Crystal record: InAu2Sb (Pm)

The starting structure is a calculated one from the Alexandria database (agm003191374).

Method
Our DFT code relaxed the cell in r2SCAN, with our DFT code's soft PAW datasets, plane waves to 500 eV, Gaussian smearing of 0.1 eV. A copy was also relaxed with the hybrid HSE06 (our DFT code), PBEsol (our DFT code) and the hybrid HSEsol+SOC (our DFT code).

Computing times, on virtual CPUs of a shared AMD EPYC server
Method | k-points | One run
r2SCAN (our DFT code) | 9×9×7 | 1.8 min on 1 CPU
r2SCAN (VASP) | 9×9×7 | not given
PBEsol (our DFT code) | 9×9×7 | 43 s on 1 CPU
r2SCAN+SOC (our DFT code) | 9×9×7 | 2.1 min on 2 CPUs
HSE06 (our DFT code) | 7×7×6 | 2.2 min on 2 CPUs
HSEsol+SOC (our DFT code) | 7×7×6 | 2.5 min on 12 CPUs
One run is the wall time to compute the 4-atom cell from scratch, at fixed geometry with those k-points, plus any analysis of its bands, orbitals and charges, which differs between methods.

The Fermi velocity is from interpolated bands, which at times puts it 10 to 20% too low. HSE06 tends to make a metal's bands too wide and its moments too large, so a GGA is often nearer to measurement. HSEsol+SOC tends to make a metal's bands too wide and its moments too large, so a GGA is often nearer to measurement. HSEsol is HSE06's screened hybrid on PBEsol in place of PBE. The density of states is a broadened average over interpolated bands, and can be 20% or more from the value at the Fermi level itself. The k-mesh alone can make changes of about 3% in the density of states, so its trend here is hardly resolved.

Structure
{"space_group": "Pm (No. 6)", "abc_angstrom": [4.154, 3.928, 5.578], "angles": [90, 103.38, 90], "sites": [["In", "1a", 0.1464, 0, 0.5225], ["Sb", "1b", 0.5281, 0.5, 0.0908], ["Au", "1a", 0.0056, 0, 0.007], ["Au", "1b", 0.664, 0.5, 0.6079]]}

Properties
Property | r2SCAN | HSE06 | PBEsol | HSEsol+SOC
Formation energy (eV/atom) | −0.127 | −0.100 | −0.133 | n/a
Volume per atom (Å³) | 22.13 | 21.96 | 21.38 | 20.99
Bulk modulus (GPa) | n/a | 80 | 95 | n/a
Density of states at E_F (states/eV per atom) | 0.38 | 0.32 | 0.39 | 0.33
Highest phonon at Γ (cm⁻¹) | 142 | 140 | 141 | n/a
Mean Fermi velocity (10⁵ m/s) | 9.4 | 10.2 | 9.0 | 10.0

It has no band gap in r2SCAN. It has none in HSE06 or HSEsol+SOC either.

Stability
At 0 K, r2SCAN finds no imaginary vibration at the zone centre.